Crystal record: MgAuAs (P63/mmc)

MgAuAs was modelled from CaAuP (P63/mmc) by replacing Ca by Mg, then replacing P by As.

Method
We optimised the atoms and lattice with plane-wave r2SCAN in VASP, keeping the symmetry. We then ran the hybrid HSE06 (VASP) on the result. For comparison we relaxed it with the machine-learned potential PET-OMat-S.

Computing times, on virtual CPUs of a shared Intel Xeon server
Method | k-points | One run
r2SCAN (VASP) | 11×11×5 | not given
r2SCAN (GPAW) | 11×11×5 | 2.1 min on 8 CPUs
v2-sregTM (VASP) | 11×11×5 | not given
revTPSS (VASP) | 11×11×5 | not given
sX-LDA (VASP) | 10×10×4 | not given
HSE06 (VASP) | 10×10×4 | not given
PET-OMat-S | n/a | under 1 s on 1 CPU
One run is the wall time to compute the 6-atom cell from scratch, at fixed geometry with those k-points, plus any analysis of its bands, orbitals and charges, which differs between methods. sX-LDA (VASP) takes its exact exchange from every second k-point along each axis. HSE06 (VASP) takes its exact exchange from every second k-point along each axis.

A machine-learned potential finds that this structure, once disturbed, distorts and gains at least 113 meV per atom. HSE06 tends to make a metal's bands too wide and its moments too large, so a GGA is often nearer to measurement. The density of states is a broadened average over interpolated bands, and can be 20% or more from the value at the Fermi level itself.

Structure
The crystal is hexagonal (P63/mmc). Its primitive cell in JSON:
{"lattice_angstrom": [[4.3353, 0.0, 0.0], [-2.1677, 3.7545, 0.0], [0.0, 0.0, 7.2851]], "species": ["As", "As", "Mg", "Mg", "Au", "Au"], "fractional": [[0.3333, 0.6667, 0.75], [0.6667, 0.3333, 0.25], [0.0, 0.0, 0.0], [0.0, 0.0, 0.5], [0.3333, 0.6667, 0.25], [0.6667, 0.3333, 0.75]]}

Stability
At 0 K, PET-OMat-S finds it unstable, with imaginary vibration at the zone centre (down to 93i cm⁻¹).

Properties
Property | Method and value
Formation energy (eV/atom) | r2SCAN gives −0.274, PET-OMat-S gives −0.226
Volume per atom (Å³) | r2SCAN gives 19.76, PET-OMat-S gives 20.11
Density of states at E_F (states/eV per atom) | r2SCAN gives 0.22, HSE06 gives 0.12

It has no band gap in r2SCAN. It has none in sX-LDA or HSE06 either. With 14×14×7 k-points in place of 11×11×5, r2SCAN gives a density of states at E_F of 0.18 states/eV per atom.